Relaxed structures: Au2AgIn

In Au2AgIn, every In atom was replaced by Ga, Pd, Sn or Sb. Each began in the structure of Au2AgIn, and the atoms and the lattice relaxed within its symmetry.

Au2AgIn (P-6m2), unstable to distortion according to a learned potential, relaxed in PBE (VASP):
{"group": "P-6m2", "cell": {"a": 3.103, "c": 9.307}, "sites": [["Ag", "1a", 0, 0, 0], ["Au", "2i", "2/3", "1/3", 0.2454], ["In", "1d", "1/3", "2/3", 0.5]]}

Au2AgSn (P-6m2), unstable to distortion according to a learned potential, relaxed in PBE (VASP):
{"group": "P-6m2", "cell": {"a": 3.12, "c": 9.523}, "sites": [["Ag", "1a", 0, 0, 0], ["Au", "2i", "2/3", "1/3", 0.2375], ["Sn", "1d", "1/3", "2/3", 0.5]]}

Au2AgSb (P-6m2), unstable to distortion according to a learned potential, relaxed in PBE (VASP):
{"group": "P-6m2", "cell": {"a": 3.14, "c": 9.505}, "sites": [["Ag", "1a", 0, 0, 0], ["Au", "2i", "2/3", "1/3", 0.2356], ["Sb", "1d", "1/3", "2/3", 0.5]]}

Au2AgPd (P-6m2), held on the lattice of Au2AgIn, relaxed in PBE (VASP):
{"group": "P-6m2", "cell": {"a": 3.101, "c": 9.312}, "sites": [["Ag", "1a", 0, 0, 0], ["Au", "2i", "2/3", "1/3", 0.2566], ["Pd", "1d", "1/3", "2/3", 0.5]]}
